Crystal record: BaAgZn2 (Fm-3m)

This crystal was derived from BaMgZn2 (Fm-3m) by replacing Mg by Ag.

Structure relaxed by r2SCAN in our DFT code. Relaxed separately: PBEsol (our DFT code).

Computing times, on virtual CPUs of a shared AMD EPYC server
Method | k-points | One run
r2SCAN (our DFT code) | 8×8×8 | 27 s on 1 CPU
PBEsol (our DFT code) | 8×8×8 | 17 s on 1 CPU
r2SCAN+D3(BJ) (GPAW) | 8×8×8 | not given
MN15-L (VASP) | 8×8×8 | not given
HSE06 (our DFT code) | 7×7×7 | 35 s on 4 CPUs
HSE12s (our DFT code) | 7×7×7 | 37 s on 4 CPUs
One run is the wall time to compute the 4-atom cell from scratch, at fixed geometry with those k-points, plus any analysis of its bands, orbitals and charges, which differs between methods.

A machine-learned potential finds that this structure, once disturbed, distorts and gains at least 153 meV per atom. The plasma energy is the unscreened one, from the bands' slopes on the Fermi surface, which was sampled on a fine grid of its own, and not on the k-mesh. It is not the plasmon's energy, which is shifted by transitions between bands. Among metals that have been measured, Drude fits to optical data mostly come within 10% of such values for simple and noble metals. They are up to about 40% lower for transition metals and their compounds, and lower still for strongly correlated ones. The product ρλ of resistivity and mean free path follows from the Fermi surface alone, which was sampled on a fine grid of its own, and not on the k-mesh. It assumes one mean free path λ for all electrons, and gives neither ρ nor λ by itself. The smaller it is, the less resistivity a thin film's or wire's surfaces add. As a guide to real films it is rough: among metals that have been measured, fits to resistivity against thickness match it for some, and are larger for most, at times tenfold.

Formation energy (eV/atom): r2SCAN gives 0.031, PBEsol gives 0.009
Volume per atom (Å³): r2SCAN gives 24.16, PBEsol gives 22.84
Drude plasma energy (mean over directions), in eV: r2SCAN gives 4.64, PBEsol gives 4.68
Resistivity times mean free path, ρλ (mean over directions), in 10⁻¹⁶ Ω m²: r2SCAN gives 11.0, PBEsol gives 11.0

It has no band gap in r2SCAN. It has none in HSE06 or HSE12s either. r2SCAN+D4 in our DFT code has no result, as its dispersion term jumps near this geometry.

At 0 K, PBEsol finds it unstable against strain, though PBEsol in the program VASP finds no imaginary vibration at the zone centre. In r2SCAN it is unstable against its elements.

data_BaAgZn2
_symmetry_space_group_name_H-M 'Fm-3m'
_symmetry_Int_Tables_number 225
_cell_length_a 7.285
_cell_length_b 7.285
_cell_length_c 7.285
_cell_angle_alpha 90
_cell_angle_beta 90
_cell_angle_gamma 90
loop_
_atom_site_label
_atom_site_fract_x
_atom_site_fract_y
_atom_site_fract_z
Ag1 0 0 0.5
Zn1 0.25 0.25 0.25
Ba1 0 0 0